Trigonal MgZnAsH from first principles

This crystal was built from CaZnAsH (R-3m) by replacing Ca by Mg.

r2SCAN: meta-GGA DFT (VASP), gave the structure
HSE06: hybrid DFT (VASP), at the r2SCAN geometry
PBEsol: plane-wave DFT (VASP), relaxed for itself

Computing times, on virtual CPUs of a shared Intel Xeon server
Method | k-points | One run
r2SCAN (VASP) | 7×7×7 | not given
PBEsol (VASP) | 7×7×7 | not given
TASK (GPAW) | 7×7×7 | 35 min on 2 CPUs
r2SCAN-L (VASP) | 7×7×7 | not given
HSE06 (VASP) | 4×4×4 | not given
One run is the wall time to compute the 8-atom cell from scratch, at fixed geometry with those k-points, plus any analysis of its bands, orbitals and charges, which differs between methods.

A machine-learned potential finds that this structure, once disturbed, distorts and gains at least 7 meV per atom.

The crystal is trigonal (R-3m). Its primitive cell in POSCAR format:
MgZnAsH
1.0
-4.0441 0 0
2.022 -3.5023 0
2.022 1.1674 8.6835
H Mg Zn As
2 2 2 2
Direct
0.3527 0.1764 0.5291
0.6473 0.8236 0.4709
0 0 0
0 0.5 0.5
0.4796 0.2398 0.7194
0.5204 0.7602 0.2806
0.7916 0.3958 0.1873
0.2084 0.6042 0.8127

Band gap (eV): r2SCAN gives 1.15, HSE06 gives 1.48, PBEsol gives 0.56
Formation energy (eV/atom): r2SCAN gives −0.326, PBEsol gives −0.244
Volume per atom (Å³): r2SCAN gives 15.37, PBEsol gives 15.18
Harmonic-mean electron mass (m_e): r2SCAN gives 0.248, PBEsol gives 0.230
Harmonic-mean hole mass (m_e): r2SCAN gives 0.85, PBEsol gives 0.72

In r2SCAN the gap is indirect; the valence edge is mainly H s and As p; the conduction edge is mainly Zn s and Mg s. TASK in the program GPAW disagrees on the band gap, giving 2.13 eV.

At 0 K, the machine-learned potential MACE-MPA-0 finds it unstable, with imaginary vibration at the zone centre (down to 201i cm⁻¹).